Relaxed structures: In2Ga2AsSb3

A uniaxial stress strained In2Ga2AsSb3 along [0001]. Positive strain is tensile. Indices refer to the conventional cell of the ordered crystal (R-3m). The atoms and the rest of the lattice relaxed, so that the only stress is the imposed one.

In2Ga2AsSb3 (R-3m), unstable to distortion according to a learned potential, relaxed in r2SCAN-L (VASP):
{"group": "R-3m", "cell": {"a": 4.089, "c": 41.28}, "sites": [["As", "3a", 0, 0, 0], ["Ga", "6c", 0, 0, 0.1251], ["In", "6c", 0, 0, 0.3717], ["Sb", "3b", 0, 0, 0.5], ["Sb", "6c", 0, 0, 0.2458]]}

In2Ga2AsSb3 (R-3m), unstable to distortion according to a learned potential, relaxed in r2SCAN+SOC (our DFT code):
{"group": "R-3m", "cell": {"a": 4.07, "c": 41.248}, "sites": [["As", "3a", 0, 0, 0], ["Ga", "6c", 0, 0, 0.1251], ["In", "6c", 0, 0, 0.3715], ["Sb", "3b", 0, 0, 0.5], ["Sb", "6c", 0, 0, 0.246]]}

In2Ga2AsSb3 (R-3m), -0.75% uniaxial strain along [0001], relaxed in r2SCAN (our DFT code):
{"group": "R-3m", "cell": {"a": 4.08, "c": 40.934}, "sites": [["As", "3a", 0, 0, 0], ["Ga", "6c", 0, 0, 0.1252], ["In", "6c", 0, 0, 0.3716], ["Sb", "3b", 0, 0, 0.5], ["Sb", "6c", 0, 0, 0.2459]]}

In2Ga2AsSb3 (R-3m), -0.75% uniaxial strain along [0001], relaxed in PBEsol (our DFT code):
{"group": "R-3m", "cell": {"a": 4.051, "c": 40.628}, "sites": [["As", "3a", 0, 0, 0], ["Ga", "6c", 0, 0, 0.1255], ["In", "6c", 0, 0, 0.3717], ["Sb", "3b", 0, 0, 0.5], ["Sb", "6c", 0, 0, 0.2458]]}

In2Ga2AsSb3 (R-3m), -0.75% uniaxial strain along [0001], relaxed in r2SCAN-L (VASP):
{"group": "R-3m", "cell": {"a": 4.101, "c": 40.971}, "sites": [["As", "3a", 0, 0, 0], ["Ga", "6c", 0, 0, 0.1251], ["In", "6c", 0, 0, 0.3717], ["Sb", "3b", 0, 0, 0.5], ["Sb", "6c", 0, 0, 0.2458]]}

In2Ga2AsSb3 (R-3m), -1.5% uniaxial strain along [0001], relaxed in r2SCAN (our DFT code):
{"group": "R-3m", "cell": {"a": 4.093, "c": 40.624}, "sites": [["As", "3a", 0, 0, 0], ["Ga", "6c", 0, 0, 0.1252], ["In", "6c", 0, 0, 0.3717], ["Sb", "3b", 0, 0, 0.5], ["Sb", "6c", 0, 0, 0.2459]]}

In2Ga2AsSb3 (R-3m), -1.5% uniaxial strain along [0001], relaxed in PBEsol (our DFT code):
{"group": "R-3m", "cell": {"a": 4.065, "c": 40.321}, "sites": [["As", "3a", 0, 0, 0], ["Ga", "6c", 0, 0, 0.1256], ["In", "6c", 0, 0, 0.3718], ["Sb", "3b", 0, 0, 0.5], ["Sb", "6c", 0, 0, 0.2458]]}

In2Ga2AsSb3 (R-3m), -1.5% uniaxial strain along [0001], relaxed in r2SCAN-L (VASP):
{"group": "R-3m", "cell": {"a": 4.113, "c": 40.661}, "sites": [["As", "3a", 0, 0, 0], ["Ga", "6c", 0, 0, 0.1251], ["In", "6c", 0, 0, 0.3718], ["Sb", "3b", 0, 0, 0.5], ["Sb", "6c", 0, 0, 0.2457]]}

In2Ga2AsSb3 (R-3m), -2.25% uniaxial strain along [0001], relaxed in r2SCAN (our DFT code):
{"group": "R-3m", "cell": {"a": 4.107, "c": 40.315}, "sites": [["As", "3a", 0, 0, 0], ["Ga", "6c", 0, 0, 0.1252], ["In", "6c", 0, 0, 0.3718], ["Sb", "3b", 0, 0, 0.5], ["Sb", "6c", 0, 0, 0.2458]]}

In2Ga2AsSb3 (R-3m), -2.25% uniaxial strain along [0001], relaxed in PBEsol (our DFT code):
{"group": "R-3m", "cell": {"a": 4.079, "c": 40.014}, "sites": [["As", "3a", 0, 0, 0], ["Ga", "6c", 0, 0, 0.1256], ["In", "6c", 0, 0, 0.3719], ["Sb", "3b", 0, 0, 0.5], ["Sb", "6c", 0, 0, 0.2457]]}

In2Ga2AsSb3 (R-3m), -2.25% uniaxial strain along [0001], relaxed in r2SCAN-L (VASP):
{"group": "R-3m", "cell": {"a": 4.127, "c": 40.351}, "sites": [["As", "3a", 0, 0, 0], ["Ga", "6c", 0, 0, 0.1251], ["In", "6c", 0, 0, 0.3719], ["Sb", "3b", 0, 0, 0.5], ["Sb", "6c", 0, 0, 0.2456]]}

In2Ga2AsSb3 (R-3m), -2.25% uniaxial strain along [0001], relaxed in r2SCAN+SOC (our DFT code):
{"group": "R-3m", "cell": {"a": 4.11, "c": 40.322}, "sites": [["As", "3a", 0, 0, 0], ["Ga", "6c", 0, 0, 0.1252], ["In", "6c", 0, 0, 0.3718], ["Sb", "3b", 0, 0, 0.5], ["Sb", "6c", 0, 0, 0.2458]]}

In2Ga2AsSb3 (R-3m), -2.25% uniaxial strain along [0001], other dimensions held, relaxed in r2SCAN (our DFT code):
{"group": "R-3m", "cell": {"a": 4.069, "c": 40.315}, "sites": [["As", "3a", 0, 0, 0], ["Ga", "6c", 0, 0, 0.1253], ["In", "6c", 0, 0, 0.3718], ["Sb", "3b", 0, 0, 0.5], ["Sb", "6c", 0, 0, 0.246]]}

In2Ga2AsSb3 (R-3m), -2.25% uniaxial strain along [0001], other dimensions held, relaxed in PBEsol (our DFT code):
{"group": "R-3m", "cell": {"a": 4.038, "c": 40.014}, "sites": [["As", "3a", 0, 0, 0], ["Ga", "6c", 0, 0, 0.1256], ["In", "6c", 0, 0, 0.3719], ["Sb", "3b", 0, 0, 0.5], ["Sb", "6c", 0, 0, 0.2459]]}

In2Ga2AsSb3 (R-3m), -2.25% uniaxial strain along [0001], other dimensions held, relaxed in r2SCAN-L (VASP):
{"group": "R-3m", "cell": {"a": 4.089, "c": 40.351}, "sites": [["As", "3a", 0, 0, 0], ["Ga", "6c", 0, 0, 0.1252], ["In", "6c", 0, 0, 0.3719], ["Sb", "3b", 0, 0, 0.5], ["Sb", "6c", 0, 0, 0.2458]]}
